Relaxed structures: NiFe

Films of NiFe with (001) faces were cut to different thicknesses. Each has the bulk's composition, and bare surfaces. Indices refer to the conventional cell of the ordered crystal (Pmma). On the hexagonal axes of the simpler crystal in which Fe and Ni aren't told apart, (001) is of the type {10-10}. The in-plane lattice was held at the bulk's, and all atoms relaxed.

NiFe (Pmma), spin-polarized, relaxed in r2SCAN:
{"group": "Pmma", "cell": {"a": 4.16, "b": 2.501, "c": 4.332}, "sites": [["Fe", "2f", 0.25, 0.5, 0.1887], ["Ni", "2e", 0.25, 0, 0.6803]]}

The (001) surface of NiFe (Pmma), 4.3 Å film, spin-polarized, relaxed in r2SCAN:
4
Lattice="4.1598 0 0 0 2.5012 0 0 0 15.8048" pbc="T T F"
Fe 3.12 1.251 6.679
Ni 1.04 0 7.073
Ni 3.12 0 8.732
Fe 1.04 1.251 9.126

The (001) surface of NiFe (Pmma), 4.3 Å film, spin-polarized, relaxed in PBEsol:
4
Lattice="4.0544 0 0 0 2.4684 0 0 0 15.8048" pbc="T T F"
Fe 3.041 1.234 6.64
Ni 1.014 0 7.103
Ni 3.041 0 8.702
Fe 1.014 1.234 9.165

The (001) surface of NiFe (Pmma), 8.6 Å film, spin-polarized, relaxed in r2SCAN:
8
Lattice="4.1598 0 0 0 2.5012 0 0 0 20.1089" pbc="T T F"
Fe 3.12 1.251 6.635
Ni 1.04 0 7.092
Ni 3.12 0 8.698
Fe 1.04 1.251 9.199
Fe 3.12 1.251 10.91
Ni 1.04 0 11.411
Ni 3.12 0 13.017
Fe 1.04 1.251 13.474

The (001) surface of NiFe (Pmma), 8.6 Å film, spin-polarized, relaxed in PBEsol:
8
Lattice="4.0544 0 0 0 2.4684 0 0 0 20.1089" pbc="T T F"
Fe 3.041 1.234 6.597
Ni 1.014 0 7.131
Ni 3.041 0 8.661
Fe 1.014 1.234 9.277
Fe 3.041 1.234 10.832
Ni 1.014 0 11.448
Ni 3.041 0 12.978
Fe 1.014 1.234 13.512

The (001) surface of NiFe (Pmma), 12.9 Å film, spin-polarized, relaxed in r2SCAN:
12
Lattice="4.1598 0 0 0 2.5012 0 0 0 24.413" pbc="T T F"
Fe 3.12 1.251 6.614
Ni 1.04 0 7.081
Ni 3.12 0 8.675
Fe 1.04 1.251 9.2
Fe 3.12 1.251 10.868
Ni 1.04 0 11.42
Ni 3.12 0 12.994
Fe 1.04 1.251 13.545
Fe 3.12 1.251 15.213
Ni 1.04 0 15.738
Ni 3.12 0 17.332
Fe 1.04 1.251 17.799

The (001) surface of NiFe (Pmma), 12.9 Å film, spin-polarized, relaxed in PBEsol:
12
Lattice="4.0544 0 0 0 2.4684 0 0 0 24.413" pbc="T T F"
Fe 3.041 1.234 6.59
Ni 1.014 0 7.133
Ni 3.041 0 8.654
Fe 1.014 1.234 9.288
Fe 3.041 1.234 10.811
Ni 1.014 0 11.459
Ni 3.041 0 12.954
Fe 1.014 1.234 13.602
Fe 3.041 1.234 15.125
Ni 1.014 0 15.759
Ni 3.041 0 17.28
Fe 1.014 1.234 17.823

The (001) surface of NiFe (Pmma), 17.2 Å film, spin-polarized, relaxed in r2SCAN:
16
Lattice="4.1598 0 0 0 2.5012 0 0 0 28.7171" pbc="T T F"
Fe 3.12 1.251 6.598
Ni 1.04 0 7.065
Ni 3.12 0 8.659
Fe 1.04 1.251 9.185
Fe 3.12 1.251 10.851
Ni 1.04 0 11.408
Ni 3.12 0 12.973
Fe 1.04 1.251 13.542
Fe 3.12 1.251 15.175
Ni 1.04 0 15.744
Ni 3.12 0 17.309
Fe 1.04 1.251 17.866
Fe 3.12 1.251 19.532
Ni 1.04 0 20.058
Ni 3.12 0 21.652
Fe 1.04 1.251 22.119

The (001) surface of NiFe (Pmma), 17.2 Å film, spin-polarized, relaxed in PBEsol:
16
Lattice="4.0544 0 0 0 2.4684 0 0 0 28.7171" pbc="T T F"
Fe 3.041 1.234 6.591
Ni 1.014 0 7.134
Ni 3.041 0 8.653
Fe 1.014 1.234 9.289
Fe 3.041 1.234 10.809
Ni 1.014 0 11.461
Ni 3.041 0 12.947
Fe 1.014 1.234 13.611
Fe 3.041 1.234 15.106
Ni 1.014 0 15.77
Ni 3.041 0 17.257
Fe 1.014 1.234 17.908
Fe 3.041 1.234 19.429
Ni 1.014 0 20.064
Ni 3.041 0 21.583
Fe 1.014 1.234 22.126
